Relaxed structures: Ta4Rh5In

Films of Ta4Rh5In were cut with (110) or (101) faces. Each has the bulk's composition, and bare surfaces. Indices refer to the conventional cell of the ordered crystal (P4/mmm). On the tetragonal axes of the simpler crystal in which In and Ta aren't told apart, (110) is of the type {110} and (101) is of the type {501}. The in-plane lattice was held at the bulk's, and all atoms relaxed.

Ta4Rh5In (P4/mmm), relaxed in PBEsol:
{"group": "P4/mmm", "cell": {"a": 2.873, "c": 18.839}, "sites": [["In", "1b", 0, 0, 0.5], ["Rh", "1c", 0.5, 0.5, 0], ["Rh", "2h", 0.5, 0.5, 0.2001], ["Rh", "2h", 0.5, 0.5, 0.397], ["Ta", "2g", 0, 0, 0.1001], ["Ta", "2g", 0, 0, 0.3]]}

The (110) surface of Ta4Rh5In (P4/mmm), 8.1 Å film, relaxed in r2SCAN:
40
Lattice="18.8728 0 0 0 4.0899 0 0 0 19.0936" pbc="T T F"
In 9.436 2.045 6.007
Rh 7.385 0 6.481
Rh 11.488 0 6.481
Rh 0 0 6.605
Rh 3.701 0 6.611
Rh 15.172 0 6.611
Ta 1.998 2.045 6.62
Ta 5.804 2.045 6.574
Ta 13.069 2.045 6.574
Ta 16.875 2.045 6.62
In 9.436 0 8.373
Ta 5.7 0 8.546
Ta 13.173 0 8.546
Rh 0 2.045 8.502
Rh 3.809 2.045 8.539
Rh 7.547 2.045 8.483
Rh 11.325 2.045 8.483
Rh 15.063 2.045 8.539
Ta 1.877 0 8.568
Ta 16.996 0 8.568
Ta 1.877 2.045 10.526
Ta 5.7 2.045 10.548
Ta 13.173 2.045 10.548
Ta 16.996 2.045 10.526
Rh 0 0 10.591
Rh 3.809 0 10.554
Rh 7.547 0 10.611
Rh 11.325 0 10.611
Rh 15.063 0 10.554
In 9.436 2.045 10.72
Ta 1.998 0 12.473
Ta 5.804 0 12.52
Ta 13.069 0 12.52
Ta 16.875 0 12.473
Rh 0 2.045 12.489
Rh 3.701 2.045 12.483
Rh 15.172 2.045 12.483
Rh 7.385 2.045 12.612
Rh 11.488 2.045 12.612
In 9.436 0 13.087

The (110) surface of Ta4Rh5In (P4/mmm), 8.1 Å film, relaxed in PBEsol:
40
Lattice="18.8384 0 0 0 4.0624 0 0 0 19.0936" pbc="T T F"
In 9.419 2.031 6.039
Rh 7.377 0 6.503
Rh 11.462 0 6.503
Rh 0 0 6.624
Rh 3.714 0 6.627
Rh 15.125 0 6.627
Ta 1.975 2.031 6.636
Ta 5.772 2.031 6.594
Ta 13.066 2.031 6.594
Ta 16.863 2.031 6.636
In 9.419 0 8.386
Rh 0 2.031 8.512
Rh 3.803 2.031 8.544
Rh 7.53 2.031 8.492
Rh 11.308 2.031 8.492
Rh 15.036 2.031 8.544
Ta 1.878 0 8.574
Ta 5.689 0 8.557
Ta 13.15 0 8.557
Ta 16.96 0 8.574
Rh 3.803 0 10.55
Rh 15.036 0 10.55
Ta 1.878 2.031 10.519
Ta 5.689 2.031 10.537
Ta 13.15 2.031 10.537
Ta 16.96 2.031 10.519
Rh 0 0 10.581
Rh 7.53 0 10.601
Rh 11.308 0 10.601
In 9.419 2.031 10.707
Ta 1.975 0 12.458
Ta 5.772 0 12.5
Ta 13.066 0 12.5
Ta 16.863 0 12.458
Rh 0 2.031 12.47
Rh 3.714 2.031 12.467
Rh 15.125 2.031 12.467
Rh 7.377 2.031 12.591
Rh 11.462 2.031 12.591
In 9.419 0 13.055

The (101) surface of Ta4Rh5In (P4/mmm), 8.5 Å film, relaxed in r2SCAN:
30
Lattice="19.0931 0 0 0 2.892 0 0 0 20.9505" pbc="T T F"
Ta 1.673 0 6.621
Rh 11.833 1.446 6.764
Ta 5.624 0 7.177
In 9.505 0 7.352
Rh 15.102 1.446 7.382
Rh 18.736 1.446 7.638
Rh 3.502 1.446 7.985
Ta 13.116 0 8.385
Rh 7.373 1.446 8.533
Ta 16.734 0 8.86
Ta 1.377 0 9.196
Rh 11.036 1.446 9.448
Ta 5.234 0 9.73
Rh 14.708 1.446 10.117
In 8.896 0 10.475
Rh 18.442 1.446 10.475
Rh 3.084 1.446 10.833
Ta 12.558 0 11.22
Rh 6.756 1.446 11.502
Ta 16.414 0 11.755
Ta 1.058 0 12.091
Rh 10.419 1.446 12.418
Ta 4.675 0 12.566
Rh 14.29 1.446 12.965
Rh 18.149 1.446 13.313
In 8.287 0 13.598
Rh 2.69 1.446 13.568
Ta 12.167 0 13.774
Rh 5.959 1.446 14.187
Ta 16.119 0 14.33

The (101) surface of Ta4Rh5In (P4/mmm), 8.5 Å film, relaxed in PBEsol:
30
Lattice="19.0561 0 0 0 2.8725 0 0 0 20.9505" pbc="T T F"
Ta 1.684 0 6.633
Rh 11.759 1.436 6.777
Ta 5.598 0 7.182
In 9.454 0 7.38
Rh 15.057 1.436 7.385
Rh 18.721 1.436 7.654
Rh 3.489 1.436 8.02
Ta 13.079 0 8.383
Rh 7.332 1.436 8.567
Ta 16.71 0 8.85
Ta 1.381 0 9.223
Rh 11.014 1.436 9.454
Ta 5.209 0 9.747
Rh 14.685 1.436 10.101
In 8.879 0 10.475
Rh 18.407 1.436 10.475
Rh 3.072 1.436 10.849
Ta 12.549 0 11.203
Rh 6.743 1.436 11.496
Ta 16.377 0 11.728
Ta 1.048 0 12.101
Rh 10.426 1.436 12.383
Ta 4.679 0 12.568
Rh 14.268 1.436 12.93
Rh 18.093 1.436 13.296
In 8.303 0 13.571
Rh 2.701 1.436 13.565
Ta 12.16 0 13.769
Rh 5.999 1.436 14.174
Ta 16.073 0 14.317
